Relaxed structures: TiO2

In TiO2, one O atom in 16 was replaced by N, P or S. All runs used one cell of 24 atoms, in which the atoms and the lattice relaxed.

N substituting for O in TiO2 (P42/mnm), 1 in 16, spin-polarized, relaxed in r2SCAN:
{"group": "Imm2", "cell": {"a": 6.49, "b": 11.856, "c": 6.547}, "sites": [["N", "2a", 0, 0, 0.7983], ["O", "2a", 0, 0, 0.1914], ["O", "2b", 0, 0.5, 0.1929], ["O", "2b", 0, 0.5, 0.8021], ["O", "4d", 0, 0.2517, 0.802], ["O", "4d", 0, 0.2535, 0.1958], ["O", "8e", 0.1949, 0.1255, 0.4964], ["O", "8e", 0.1971, 0.376, 0.498], ["Ti", "2a", 0, 0, 0.4918], ["Ti", "2b", 0, 0.5, 0.5107], ["Ti", "4d", 0, 0.1263, 0.0049], ["Ti", "4d", 0, 0.2495, 0.5082], ["Ti", "4d", 0, 0.3751, 0.0067]]}

P substituting for O in TiO2 (P42/mnm), 1 in 16, spin-polarized, relaxed in r2SCAN:
24
Lattice="-5.0334 5.0442 0 -4.5653 -4.5753 0 4.7993 -0.2344 5.9229" pbc="T T T"
O -6.231 -1.124 0.032
O -3.443 1.726 0.023
Ti -5.065 4.919 0.018
Ti -2.245 -2.687 1.495
P -3.679 -0.817 1.495
O -1.021 0.964 1.495
O -5.732 1.204 1.495
Ti -2.248 2.313 1.495
O -4.143 4.242 1.495
O -1.342 -1.515 3.015
Ti -0.032 -0.125 2.973
O -3.443 1.726 2.968
O -1.666 3.452 2.959
O -3.131 -3.229 3.054
Ti -4.946 0.482 3.074
O -0.93 0.892 4.317
O 0.969 -0.95 4.425
Ti -2.749 2.819 4.442
Ti -2.515 -1.991 4.472
O -3.83 -0.715 4.489
O -0.696 -3.918 4.597
Ti -0.147 0.248 5.84
O -3.365 1.58 5.86
O -1.576 3.294 5.899

S substituting for O in TiO2 (P42/mnm), 1 in 16, relaxed in r2SCAN:
{"group": "Imm2", "cell": {"a": 6.453, "b": 11.901, "c": 7.016}, "sites": [["O", "2a", 0, 0, 0.1767], ["O", "2b", 0, 0.5, 0.1735], ["O", "2b", 0, 0.5, 0.8001], ["O", "4d", 0, 0.2469, 0.8051], ["O", "4d", 0, 0.26, 0.1788], ["O", "8e", 0.1918, 0.3726, 0.5155], ["O", "8e", 0.1937, 0.1268, 0.4767], ["S", "2a", 0, 0, 0.7799], ["Ti", "2a", 0, 0, 0.4472], ["Ti", "2b", 0, 0.5, 0.5437], ["Ti", "4d", 0, 0.1336, 0.0172], ["Ti", "4d", 0, 0.2482, 0.5432], ["Ti", "4d", 0, 0.3769, 0.0108]]}

S substituting for O in TiO2 (P42/mnm), 1 in 16, relaxed in PBE:
{"group": "Imm2", "cell": {"a": 6.509, "b": 11.894, "c": 7.264}, "sites": [["O", "2a", 0, 0, 0.1779], ["O", "2b", 0, 0.5, 0.1609], ["O", "2b", 0, 0.5, 0.7997], ["O", "4d", 0, 0.2468, 0.8055], ["O", "4d", 0, 0.2587, 0.1673], ["O", "8e", 0.1907, 0.3725, 0.5175], ["O", "8e", 0.1918, 0.1267, 0.4787], ["S", "2a", 0, 0, 0.7793], ["Ti", "2a", 0, 0, 0.4449], ["Ti", "2b", 0, 0.5, 0.5532], ["Ti", "4d", 0, 0.1313, 0.0153], ["Ti", "4d", 0, 0.2475, 0.5539], ["Ti", "4d", 0, 0.3761, 0.0075]]}
